Relaxed structures: Mg6SeS5

In Mg6SeS5, every Mg atom was replaced by Ca, Zn or Cd. Each began in the structure of Mg6SeS5, and the atoms and the lattice relaxed within its symmetry.

Mg6SeS5 (P-62m), relaxed in HSE06 (our DFT code):
{"group": "P-62m", "cell": {"a": 6.365, "c": 6.184}, "sites": [["Mg", "6i", 0, 0.6575, 0.2522], ["S", "2c", "1/3", "2/3", 0], ["S", "3g", 0, 0.3331, 0.5], ["Se", "1a", 0, 0, 0]]}

Mg6SeS5 (P-62m), relaxed in LDA (SIESTA):
{"group": "P-62m", "cell": {"a": 6.317, "c": 6.159}, "sites": [["Mg", "6i", 0, 0.3433, 0.2478], ["S", "2d", "1/3", "2/3", 0.5], ["S", "3f", 0, 0.6682, 0], ["Se", "1b", 0, 0, 0.5]]}

Ca6SeS5 (P-62m), relaxed in PBEsol (our DFT code):
{"group": "P-62m", "cell": {"a": 6.829, "c": 6.882}, "sites": [["Ca", "6i", 0, 0.34, 0.2477], ["S", "2d", "1/3", "2/3", 0.5], ["S", "3f", 0, 0.6687, 0], ["Se", "1b", 0, 0, 0.5]]}

Ca6SeS5 (P-62m), relaxed in r2SCAN (our DFT code):
{"group": "P-62m", "cell": {"a": 6.908, "c": 6.942}, "sites": [["Ca", "6i", 0, 0.3397, 0.2478], ["S", "2d", "1/3", "2/3", 0.5], ["S", "3f", 0, 0.6682, 0], ["Se", "1b", 0, 0, 0.5]]}

Ca6SeS5 (P-62m), relaxed in LDA (SIESTA):
{"group": "P-62m", "cell": {"a": 6.752, "c": 6.82}, "sites": [["Ca", "6i", 0, 0.6599, 0.2476], ["S", "2d", "1/3", "2/3", 0.5], ["S", "3f", 0, 0.3307, 0], ["Se", "1b", 0, 0, 0.5]]}

Zn6SeS5 (P-62m), unstable to distortion according to a learned potential, relaxed in HSE06 (our DFT code):
{"group": "P-62m", "cell": {"a": 6.294, "c": 5.942}, "sites": [["S", "2d", "1/3", "2/3", 0.5], ["S", "3f", 0, 0.6649, 0], ["Se", "1b", 0, 0, 0.5], ["Zn", "6i", 0, 0.3465, 0.2478]]}

Zn6SeS5 (P-62m), unstable to distortion according to a learned potential, relaxed in PBEsol (our DFT code):
{"group": "P-62m", "cell": {"a": 6.234, "c": 5.858}, "sites": [["S", "2c", "1/3", "2/3", 0], ["S", "3g", 0, 0.334, 0.5], ["Se", "1a", 0, 0, 0], ["Zn", "6i", 0, 0.6534, 0.2525]]}

Zn6SeS5 (P-62m), unstable to distortion according to a learned potential, relaxed in r2SCAN (our DFT code):
{"group": "P-62m", "cell": {"a": 6.278, "c": 5.922}, "sites": [["S", "2d", "1/3", "2/3", 0.5], ["S", "3f", 0, 0.6649, 0], ["Se", "1b", 0, 0, 0.5], ["Zn", "6i", 0, 0.3465, 0.2477]]}

Zn6SeS5 (P-62m), unstable to distortion according to a learned potential, relaxed in LDA (SIESTA):
{"group": "P-62m", "cell": {"a": 6.189, "c": 5.747}, "sites": [["S", "2d", "1/3", "2/3", 0.5], ["S", "3f", 0, 0.6671, 0], ["Se", "1b", 0, 0, 0.5], ["Zn", "6i", 0, 0.3464, 0.2471]]}

Cd6SeS5 (P-62m), relaxed in PBEsol (our DFT code):
{"group": "P-62m", "cell": {"a": 6.65, "c": 6.4}, "sites": [["Cd", "6i", 0, 0.657, 0.2524], ["S", "2c", "1/3", "2/3", 0], ["S", "3g", 0, 0.3327, 0.5], ["Se", "1a", 0, 0, 0]]}

Cd6SeS5 (P-62m), relaxed in r2SCAN (our DFT code):
{"group": "P-62m", "cell": {"a": 6.705, "c": 6.483}, "sites": [["Cd", "6i", 0, 0.3426, 0.2477], ["S", "2d", "1/3", "2/3", 0.5], ["S", "3f", 0, 0.6666, 0], ["Se", "1b", 0, 0, 0.5]]}

Cd6SeS5 (P-62m), relaxed in LDA (SIESTA):
{"group": "P-62m", "cell": {"a": 6.596, "c": 6.295}, "sites": [["Cd", "6i", 0, 0.3441, 0.2473], ["S", "2d", "1/3", "2/3", 0.5], ["S", "3f", 0, 0.669, 0], ["Se", "1b", 0, 0, 0.5]]}
